Crystal record: Cu2Ni3Sn2 (C2/m)

The starting structure is that of Ni3Sn4 (C2/m), with half of the Sn replaced by Cu in one ordered arrangement.

The geometry is from PBE (VASP, 500 eV cutoff) under symmetry constraints. Values from the machine-learned potential MACE-MPA-0 follow a separate relaxation.

Computing times, on virtual CPUs of a shared server
Method | k-points | One run
PBE (VASP) | 10×10×8 | 3.4 min on 6 CPUs
MACE-MPA-0 | n/a | under 1 s on 1 CPU
One run is the wall time to compute the 7-atom cell from scratch, at fixed geometry with those k-points, plus any analysis of its bands, orbitals and charges, which differs between methods.

The density of states is a broadened average over interpolated bands, and can be 20% or more from the value at the Fermi level itself. The properties listed below are for a state with no moment on Ni.

The crystal is monoclinic, C2/m (No. 12), with a = 11.542 Å, b = 4.066 Å, c = 4.960 Å, β = 102.2°. Its sites are Ni 2a (0, 0, 0), 4i (0.2148, 0, 0.345); Cu 4i (0.8040, 0, 0.152); Sn 4i (0.5807, 0, 0.304).

Property | Method and value
Formation energy (eV/atom) | PBE gives 0.071, MACE-MPA-0 gives 0.083
Volume per atom (Å³) | PBE gives 16.25, MACE-MPA-0 gives 16.24
Bulk modulus (GPa) | MACE-MPA-0 gives 85
Density of states at E_F (states/eV per atom) | PBE gives 0.61

It has no band gap in PBE, and the states at the Fermi level are mainly Ni d.

At 0 K, MACE-MPA-0 finds a vibration that is very soft or unstable. In PBE it is unstable against its elements.